Crystal record: Fe5Pt6Co (Cmmm)

Fe5Pt6Co was modelled from Fe5Pt6Ni (Cmmm) by replacing Ni by Co.

Structure relaxed by r2SCAN in the program VASP. Also run on that structure: all-electron WC (FLEUR). Relaxed separately: PBEsol (Quantum ESPRESSO) and the machine-learned potential PET-OMat-S.

Computing times, on virtual CPUs of a shared Intel Xeon server
Method | k-points | One run
r2SCAN (VASP) | 9×9×4 | not given
PBEsol (Quantum ESPRESSO) | 9×9×4 | 8.8 min on 16 CPUs
WC (FLEUR) | 9×9×4 | not given
PET-OMat-S | n/a | under 1 s on 1 CPU
PBEsol+DMFT (w2dynamics) | 10×10×6 | not given
One run is the wall time to compute the 12-atom cell from scratch, at fixed geometry with those k-points, plus any analysis of its bands, orbitals and charges, which differs between methods. DMFT's k-points and times are for primitive cells, which can have fewer atoms, and one run covers its bands and all the iterations of its loop.

r2SCAN tends to overstate a metal's moments. The density of states is a broadened average over interpolated bands, and can be 20% or more from the value at the Fermi level itself. The spins were started parallel, and another order may lie lower.

Property | Method and value
Formation energy (eV/atom) | r2SCAN gives −0.332, PBEsol gives −0.204, PET-OMat-S gives −0.220
Spin moment per atom (μB) | r2SCAN gives 1.71, PBEsol gives 1.57, WC gives 1.58
Volume per atom (Å³) | r2SCAN gives 13.86, PBEsol gives 13.34, PET-OMat-S gives 13.91
Bulk modulus (GPa) | PET-OMat-S gives 194
Density of states within 0.4 eV of E_F (states/eV per atom) | r2SCAN gives 0.53, PBEsol gives 0.78, WC gives 0.82

It has no band gap in r2SCAN, and the states at the Fermi level are mainly Fe d and Pt d. Dynamical mean-field theory (PBEsol+DMFT in w2dynamics; U = 7.3 eV and J = 0.88 eV on Co d; U = 6.6 eV and J = 0.82 eV on Fe d) describes the paramagnet at 600 K. Such results depend on U and J. The paramagnet is a bad metal, in which d electrons of Fe scatter too strongly to form quasiparticles, so it has no mass enhancement. It has unscreened d moments of up to 2.7 μB.

At 0 K, PET-OMat-S finds no imaginary vibration in a supercell of 48 atoms.

The crystal is orthorhombic (Cmmm). Its primitive cell in extended XYZ format, in Å:
12
Lattice="1.9295 -5.8057 0 1.9295 5.8057 0 0 0 7.423" pbc="T T T"
Fe 0 0 0
Fe 1.93 -1.967 0
Fe 1.93 1.967 0
Fe 1.93 -1.839 3.712
Fe 1.93 1.839 3.712
Co 0 0 3.712
Pt 1.93 0 1.834
Pt 1.93 0 5.589
Pt 1.93 -3.869 1.898
Pt 1.93 3.869 5.525
Pt 1.93 3.869 1.898
Pt 1.93 -3.869 5.525